Relaxed structures: CdFeC2O6

In CdFeC2O6, the spins of the Fe atoms were started parallel, alternating in sign from one plane of Fe to the next, or absent. Indices refer to the conventional cell of the ordered crystal (R-3). On the hexagonal axes of the simpler crystal in which Fe and Cd aren't told apart, (0001) is of the type {0001} and (10-10) is of the type {10-10}. The atoms, the lattice and the sizes of the moments relaxed in each state.

CdFeC2O6 (R-3), spins ferromagnetic, relaxed in r2SCAN:
{"group": "R-3", "cell": {"a": 4.813, "c": 15.716}, "sites": [["C", "6c", 0, 0, 0.2455], ["Cd", "3a", 0, 0, 0], ["Fe", "3b", 0, 0, 0.5], ["O", "18f", 0.021, 0.2772, 0.246]]}

CdFeC2O6 (R-3), spins ferromagnetic, relaxed in PBEsol:
{"group": "R-3", "cell": {"a": 4.799, "c": 15.601}, "sites": [["C", "6c", 0, 0, 0.2452], ["Cd", "3a", 0, 0, 0], ["Fe", "3b", 0, 0, 0.5], ["O", "18f", 0.0217, 0.2793, 0.2456]]}

CdFeC2O6 (R-3), spins ferromagnetic, relaxed in r2SCAN+rVV10:
{"group": "R-3", "cell": {"a": 4.804, "c": 15.556}, "sites": [["C", "6c", 0, 0, 0.2456], ["Cd", "3a", 0, 0, 0], ["Fe", "3b", 0, 0, 0.5], ["O", "18f", 0.0213, 0.7435, 0.246]]}

CdFeC2O6 (R-3), spins alternating (0001) planes, relaxed in r2SCAN:
{"group": "R-3", "cell": {"a": 4.813, "c": 15.718}, "sites": [["C", "6c", 0, 0, 0.2455], ["Cd", "3a", 0, 0, 0], ["Fe", "3b", 0, 0, 0.5], ["O", "18f", 0.0209, 0.2772, 0.246]]}

CdFeC2O6 (R-3), spins alternating (0001) planes, relaxed in PBEsol:
{"group": "R-3", "cell": {"a": 4.799, "c": 15.604}, "sites": [["C", "6c", 0, 0, 0.2452], ["Cd", "3a", 0, 0, 0], ["Fe", "3b", 0, 0, 0.5], ["O", "18f", 0.0216, 0.2792, 0.2457]]}

CdFeC2O6 (started in R-3), spins alternating (10-10) planes, relaxed in r2SCAN:
{"group": "P-1", "cell": {"a": 4.78, "b": 4.803, "c": 5.926, "alpha": 66.14, "beta": 89.79, "gamma": 60.78}, "sites": [["C", "2i", 0.2498, 0.5065, 0.7378], ["Cd", "1a", 0, 0, 0], ["Fe", "1f", 0.5, 0, 0.5], ["O", "2i", 0.0267, 0.4744, 0.2593], ["O", "2i", 0.2739, 0.7641, 0.7356], ["O", "2i", 0.4947, 0.7702, 0.2591]]}

CdFeC2O6 (started in R-3), spins alternating (10-10) planes, relaxed in PBEsol:
{"group": "P-1", "cell": {"a": 4.771, "b": 4.786, "c": 5.88, "alpha": 113.87, "beta": 90.03, "gamma": 119.18}, "sites": [["C", "2i", 0.2492, 0.4934, 0.7368], ["Cd", "1a", 0, 0, 0], ["Fe", "1f", 0.5, 0, 0.5], ["O", "2i", 0.0292, 0.5267, 0.2605], ["O", "2i", 0.2747, 0.2346, 0.7342], ["O", "2i", 0.4947, 0.227, 0.2598]]}

CdFeC2O6 (started in R-3), spins alternating (10-11) planes, relaxed in r2SCAN:
{"group": "P-1", "cell": {"a": 4.78, "b": 4.803, "c": 5.926, "alpha": 66.14, "beta": 89.78, "gamma": 60.78}, "sites": [["C", "2i", 0.2499, 0.5065, 0.7378], ["Cd", "1a", 0, 0, 0], ["Fe", "1f", 0.5, 0, 0.5], ["O", "2i", 0.0266, 0.4744, 0.2593], ["O", "2i", 0.2739, 0.7641, 0.7356], ["O", "2i", 0.4947, 0.7702, 0.2591]]}

CdFeC2O6 (started in R-3), spins alternating (10-11) planes, relaxed in PBEsol:
{"group": "P-1", "cell": {"a": 4.771, "b": 4.787, "c": 5.879, "alpha": 113.88, "beta": 90.01, "gamma": 119.19}, "sites": [["C", "2i", 0.2493, 0.4935, 0.7368], ["Cd", "1a", 0, 0, 0], ["Fe", "1f", 0.5, 0, 0.5], ["O", "2i", 0.0291, 0.5268, 0.2605], ["O", "2i", 0.2747, 0.2346, 0.7342], ["O", "2i", 0.4946, 0.227, 0.2598]]}

CdFeC2O6 (R-3), no spin, relaxed in r2SCAN:
{"group": "R-3", "cell": {"a": 4.71, "c": 15.297}, "sites": [["C", "6c", 0, 0, 0.2407], ["Cd", "3a", 0, 0, 0], ["Fe", "3b", 0, 0, 0.5], ["O", "18f", 0.0308, 0.7436, 0.242]]}

CdFeC2O6 (R-3), no spin, relaxed in PBEsol:
{"group": "R-3", "cell": {"a": 4.684, "c": 15.153}, "sites": [["C", "6c", 0, 0, 0.2396], ["Cd", "3a", 0, 0, 0], ["Fe", "3b", 0, 0, 0.5], ["O", "18f", 0.0339, 0.2914, 0.2409]]}

CdFeC2O6 (R-3), no spin, relaxed in r2SCAN+rVV10:
{"group": "R-3", "cell": {"a": 4.702, "c": 15.141}, "sites": [["C", "6c", 0, 0, 0.2409], ["Cd", "3a", 0, 0, 0], ["Fe", "3b", 0, 0, 0.5], ["O", "18f", 0.031, 0.7433, 0.2421]]}
